Computed properties of Sn7ZnO8 (Cm)

Sn7ZnO8 was built from Sn7GeO8 (Cm; itself made from SnO by substitution) by replacing Ge by Zn.

Method
rev-vdW-DF2: plane-wave DFT (VASP), gave the structure
HSE06@PBE: hybrid DFT (GPAW), at the rev-vdW-DF2 geometry

Computing times, on virtual CPUs of a shared server
Method | k-points | One run
rev-vdW-DF2 (VASP) | 8×8×1 | not given
HSE06@PBE (GPAW) | 4×4×1 | 5 min on 6 CPUs
One run is the wall time to compute the 16-atom cell from scratch, at fixed geometry with those k-points, plus any analysis of its bands, orbitals and charges, which differs between methods.

An atom moved by 1.0 Å as the cell relaxed, so its bonds may not be those that it was built with. A machine-learned potential finds that this structure, once disturbed, distorts and gains at least 5 meV per atom. The HSE06@PBE k-mesh misses a band edge, which was reached by a step of 0.25 eV along the rev-vdW-DF2 bands. In rev-vdW-DF2, the conduction edge lies off the points of symmetry and was only roughly located, which at times puts the electron mass 10% or more off.

Structure
The crystal is monoclinic (Cm). Its primitive cell in fractional coordinates:
a, b, c = 3.443, 3.443, 23.51 Å; α, β, γ = 84.56°, 84.56°, 81.33°
O 0.5829 0.5829 0.0196
O 0.4695 0.4695 0.2793
O 0.1038 0.1038 0.0844
O 0.8755 0.8755 0.3443
O 0.3001 0.3001 0.5389
O 0.7356 0.7356 0.755
O 0.8216 0.8216 0.604
O 0.1282 0.1282 0.8311
Zn 0.1254 0.1254 0.7479
Sn 0.1947 0.1947 0.99
Sn 0.8906 0.8906 0.2499
Sn 0.4919 0.4919 0.111
Sn 0.4574 0.4574 0.3708
Sn 0.9112 0.9112 0.5097
Sn 0.2089 0.2089 0.6303
Sn 0.7027 0.7027 0.8508

Properties
Property | rev-vdW-DF2 | HSE06@PBE
Band gap (eV) | 0.49 | 1.18
Formation energy (eV/atom) | −1.298 | n/a
Volume per atom (Å³) | 17.08 | n/a
Harmonic-mean electron mass (m_e) | 0.546 | n/a

In rev-vdW-DF2 the gap is indirect; the valence edge is mainly O p and Sn s; the conduction edge is mainly Sn p. Local-orbital LDA in the program SIESTA has no result, as its relaxation didn't settle in 14 steps.